Relaxed structures: WS2

Biaxial strain was applied to WS2 in the (0001) plane. Positive strain is tensile. The atoms and the rest of the lattice relaxed, so that the only stress is the imposed one.

WS2 (P63/mmc), -3% biaxial strain in the (0001) plane, other dimensions held, relaxed in PBE+D3(BJ) (VASP):
{"group": "P6_3/mmc", "cell": {"a": 3.059, "c": 12.13}, "sites": [["S", "4f", "1/3", "2/3", 0.6174], ["W", "2c", "1/3", "2/3", 0.25]]}
